Relaxed structures: ZnI2

In a sheet of ZnI2, every Zn atom was replaced by Mg, Cu or Cd. Each began in the structure of ZnI2, and the atoms and the in-plane lattice relaxed within its symmetry.

A sheet of ZnI2, relaxed in PBEsol+D3(BJ)+SOC (our DFT code):
3
Lattice="0 4.0523 0 -4.0523 0 0 0 0 16.2834" pbc="T T F"
I 0 2.026 6.516
Zn -2.026 2.026 8.142
I -2.026 0 9.767

A sheet of ZnI2, relaxed in vdW-DF-C09 (SIESTA):
3
Lattice="0 4.097 0 -4.097 0 0 0 0 16.2834" pbc="T T F"
I 0 2.048 6.465
Zn -2.048 2.048 8.142
I -2.048 0 9.818

A sheet of MgI2, relaxed in r2SCAN (our DFT code):
3
Lattice="0 4.3636 0 -4.3636 0 0 0 0 16.181" pbc="T T F"
I 0 2.182 6.416
Mg -2.182 2.182 8.091
I -2.182 0 9.765

A sheet of MgI2, relaxed in PBEsol (GPAW):
3
Lattice="0 4.2964 0 -4.2964 0 0 0 0 16.181" pbc="T T F"
I 0 2.148 6.389
Mg -2.148 2.148 8.091
I -2.148 0 9.792

A sheet of MgI2, relaxed in vdW-DF-C09 (SIESTA):
3
Lattice="0 4.2476 0 -4.2476 0 0 0 0 16.181" pbc="T T F"
I 0 2.124 6.322
Mg -2.124 2.124 8.091
I -2.124 0 9.859

A sheet of CuI2, relaxed in r2SCAN (our DFT code):
3
Lattice="0 3.9243 0 -3.9243 0 0 0 0 16.1933" pbc="T T F"
I 0 1.962 6.473
Cu -1.962 1.962 8.097
I -1.962 0 9.72

A sheet of CuI2, relaxed in PBEsol (GPAW):
3
Lattice="0 3.8423 0 -3.8423 0 0 0 0 16.1933" pbc="T T F"
I 0 1.921 6.449
Cu -1.921 1.921 8.097
I -1.921 0 9.744

A sheet of CuI2, relaxed in vdW-DF-C09 (SIESTA):
3
Lattice="0 3.8018 0 -3.8018 0 0 0 0 16.1933" pbc="T T F"
I 0 1.901 6.36
Cu -1.901 1.901 8.097
I -1.901 0 9.833

A sheet of CdI2, relaxed in r2SCAN (our DFT code):
3
Lattice="0 4.4169 0 -4.4169 0 0 0 0 16.4636" pbc="T T F"
I 0 2.208 6.484
Cd -2.208 2.208 8.232
I -2.208 0 9.98

A sheet of CdI2, relaxed in PBEsol (GPAW):
3
Lattice="0 4.3428 0 -4.3428 0 0 0 0 16.4636" pbc="T T F"
I 0 2.171 6.483
Cd -2.171 2.171 8.232
I -2.171 0 9.98

A sheet of CdI2, relaxed in PBEsol+D3(BJ)+SOC (our DFT code):
3
Lattice="0 4.2435 0 -4.2435 0 0 0 0 16.4636" pbc="T T F"
I 0 2.122 6.445
Cd -2.122 2.122 8.232
I -2.122 0 10.019

A sheet of CdI2, relaxed in vdW-DF-C09 (SIESTA):
3
Lattice="0 4.2607 0 -4.2607 0 0 0 0 16.4636" pbc="T T F"
I 0 2.13 6.398
Cd -2.13 2.13 8.232
I -2.13 0 10.066
